Relaxed structures: CdTiO3

In CdTiO3, every Cd atom was replaced by Mg, Ca or Zn. Each began in the structure of CdTiO3, and the atoms and the lattice relaxed within its symmetry.

CdTiO3 (R-3), relaxed in r2SCAN (our DFT code):
{"group": "R-3", "cell": {"a": 5.247, "c": 14.869}, "sites": [["Cd", "6c", 0, 0, 0.3632], ["O", "18f", 0.0112, 0.3896, 0.4259], ["Ti", "6c", 0, 0, 0.1495]]}

ZnTiO3 (R-3), relaxed in LDA (our DFT code):
{"group": "R-3", "cell": {"a": 5.011, "c": 13.642}, "sites": [["O", "18f", 0.0175, 0.3697, 0.4205], ["Ti", "6c", 0, 0, 0.146], ["Zn", "6c", 0, 0, 0.3604]]}

MgTiO3 (R-3), held on the lattice of CdTiO3, relaxed in PBEsol (VASP):
{"group": "R-3", "cell": {"a": 5.242, "c": 14.848}, "sites": [["Mg", "6c", 0, 0, 0.3545], ["O", "18f", 0.0115, 0.6363, 0.4221], ["Ti", "6c", 0, 0, 0.1431]]}

MgTiO3 (R-3), held on the lattice of CdTiO3, relaxed in r2SCAN (our DFT code):
{"group": "R-3", "cell": {"a": 5.247, "c": 14.869}, "sites": [["Mg", "6c", 0, 0, 0.3544], ["O", "18f", 0.0105, 0.3739, 0.4219], ["Ti", "6c", 0, 0, 0.1424]]}
